Relaxed structures: Li2Al2SiGe3O12

A uniaxial stress strained Li2Al2SiGe3O12 along [100]. Positive strain is tensile. Indices refer to the conventional cell of the ordered crystal (P1). The atoms and the rest of the lattice relaxed, so that the only stress is the imposed one.

Li2Al2SiGe3O12 (P1), relaxed in PBE (VASP):
20
Lattice="1.7326 -4.2861 4.6842 1.7754 4.2323 4.6357 -5.4362 0 0.0001" pbc="T T T"
O -0.431 -0.754 0.904
O -3.124 0.714 1.021
Ge -0.316 -0.804 2.686
Si -3.041 0.812 2.682
O -1.885 -0.198 3.291
O 0.937 0.296 3.304
O -2.924 2.288 3.335
O -0.346 -2.348 3.48
Li -2.221 -1.955 4.63
Li 0.492 1.86 4.586
Al -2.337 3.456 4.634
Al 0.339 -3.531 4.71
O -2.749 -0.397 5.945
O -0.025 0.305 5.921
O 1.008 -2.471 6.017
O -1.777 2.375 6.002
Ge 1.11 -0.873 6.628
Ge -1.6 0.778 6.615
O 1.153 -0.757 8.413
O -1.545 0.666 8.395

Li2Al2SiGe3O12 (P1), -1.6% uniaxial strain along [100], relaxed in PBE (VASP):
20
Lattice="1.7187 -4.3157 4.7038 1.7616 4.261 4.6544 -5.3492 -0.0006 -0.0162" pbc="T T T"
O -0.432 -0.748 0.906
O -3.074 0.713 1.019
Ge -0.306 -0.831 2.687
Si -2.991 0.818 2.681
O -1.859 -0.206 3.296
O 0.906 0.3 3.315
O -2.883 2.29 3.348
O -0.345 -2.368 3.494
Li 0.516 1.881 4.581
Al -2.289 3.472 4.638
Al 0.346 -3.55 4.727
Li -2.181 -1.983 4.65
O 0.032 0.336 5.944
O 1.018 -2.471 6.021
O -2.647 -0.414 5.959
O -1.744 2.392 6.023
Ge -1.543 0.796 6.633
Ge 1.123 -0.881 6.65
O 1.159 -0.761 8.436
O -1.494 0.66 8.412

Li2Al2SiGe3O12 (P1), -0.8% uniaxial strain along [100], relaxed in PBE (VASP):
20
Lattice="1.7255 -4.3019 4.6942 1.7683 4.2475 4.6451 -5.3927 -0.0003 -0.0079" pbc="T T T"
O -0.431 -0.751 0.905
O -3.099 0.714 1.02
Ge -0.311 -0.817 2.687
Si -3.016 0.816 2.681
O -1.871 -0.201 3.294
O 0.922 0.297 3.31
O -2.904 2.29 3.342
O -0.346 -2.358 3.488
Li -2.201 -1.969 4.64
Li 0.504 1.871 4.584
Al -2.313 3.464 4.636
Al 0.343 -3.541 4.719
O 0.002 0.319 5.933
O 1.013 -2.472 6.019
O -2.7 -0.405 5.952
O -1.76 2.384 6.013
Ge 1.115 -0.878 6.64
Ge -1.573 0.787 6.624
O 1.155 -0.759 8.425
O -1.521 0.663 8.404

Li2Al2SiGe3O12 (P1), +0.8% uniaxial strain along [100], relaxed in PBE (VASP):
20
Lattice="1.74 -4.2705 4.6745 1.7831 4.2179 4.6268 -5.4797 0 0.0078" pbc="T T T"
O -0.431 -0.755 0.903
O -3.15 0.714 1.022
Ge -0.323 -0.791 2.686
Si -3.068 0.808 2.683
O -1.9 -0.196 3.289
O 0.95 0.294 3.299
O -2.946 2.286 3.33
O -0.347 -2.339 3.473
Li -2.24 -1.942 4.62
Li 0.485 1.852 4.586
Al -2.361 3.448 4.632
Al 0.336 -3.52 4.702
O -2.794 -0.391 5.939
O -0.048 0.294 5.91
O 1.003 -2.469 6.014
O -1.795 2.367 5.992
Ge 1.107 -0.867 6.617
Ge -1.625 0.769 6.606
O 1.151 -0.754 8.401
O -1.569 0.668 8.387

Li2Al2SiGe3O12 (P1), +1.6% uniaxial strain along [100], relaxed in PBE (VASP):
20
Lattice="1.7473 -4.257 4.6663 1.7909 4.2048 4.6189 -5.5232 0 0.0155" pbc="T T T"
O -0.431 -0.757 0.902
O -3.175 0.715 1.024
Ge -0.329 -0.779 2.686
Si -3.094 0.804 2.684
O -1.916 -0.196 3.286
O 0.962 0.294 3.293
O -2.965 2.283 3.325
O -0.346 -2.329 3.468
Li -2.263 -1.931 4.614
Li 0.471 1.843 4.59
Al -2.385 3.44 4.63
Al 0.333 -3.511 4.696
O -2.839 -0.385 5.935
O -0.072 0.281 5.902
O 1 -2.467 6.012
O -1.811 2.357 5.982
Ge 1.103 -0.863 6.608
Ge -1.651 0.76 6.599
O 1.15 -0.752 8.391
O -1.592 0.67 8.38

Li2Al2SiGe3O12 (P1), +1.6% uniaxial strain along [100], other dimensions held, relaxed in PBE (VASP):
20
Lattice="1.7603 -4.2861 4.6842 1.8038 4.2324 4.6357 -5.5232 0 0.0002" pbc="T T T"
O -0.428 -0.75 0.907
O -3.166 0.714 1.022
Ge -0.323 -0.79 2.692
Si -3.089 0.804 2.685
O -1.911 -0.198 3.284
O 0.963 0.291 3.298
O -2.966 2.28 3.34
O -0.342 -2.338 3.484
Li -2.254 -1.96 4.631
Li 0.503 1.865 4.591
Al -2.374 3.452 4.633
Al 0.344 -3.527 4.711
O -0.043 0.294 5.924
O 1.018 -2.465 6.015
O -2.809 -0.39 5.95
O -1.804 2.365 5.99
Ge 1.125 -0.864 6.625
Ge -1.629 0.769 6.611
O 1.165 -0.751 8.412
O -1.573 0.662 8.394
